Relaxed structures: GeCl2

In GeCl2, every Ge atom was replaced by Sn or Pb. Each began in the structure of GeCl2, and the atoms and the lattice relaxed within its symmetry.

GeCl2 (P212121), relaxed in LDA (GPAW):
{"group": "P2_12_12_1", "cell": {"a": 5.714, "b": 6.308, "c": 8.042}, "sites": [["Cl", "4a", 0.0179, 0.6318, 0.5928], ["Cl", "4a", 0.0296, 0.184, 0.3424], ["Ge", "4a", 0.2491, 0.0135, 0.1225]]}

SnCl2 (Pnma), relaxed in rVV10 (our DFT code):
{"group": "Pnma", "cell": {"a": 7.745, "b": 4.44, "c": 9.212}, "sites": [["Cl", "4c", 0.0195, 0.25, 0.3427], ["Cl", "4c", 0.1421, 0.25, 0.9209], ["Sn", "4c", 0.2332, 0.25, 0.5801]]}

SnCl2 (P212121), held on the lattice of GeCl2, relaxed in rVV10 (our DFT code) (doubtful):
{"group": "P2_12_12_1", "cell": {"a": 5.954, "b": 6.624, "c": 8.215}, "sites": [["Cl", "4a", 0.0193, 0.1941, 0.3231], ["Cl", "4a", 0.0467, 0.5978, 0.5892], ["Sn", "4a", 0.1974, 0.0035, 0.6108]]}

SnCl2 (P212121), held on the lattice of GeCl2, relaxed in LDA (GPAW):
{"group": "P2_12_12_1", "cell": {"a": 5.685, "b": 6.314, "c": 8.073}, "sites": [["Cl", "4a", 0.0357, 0.2038, 0.314], ["Cl", "4a", 0.0456, 0.5926, 0.5807], ["Sn", "4a", 0.185, 0.0119, 0.6089]]}
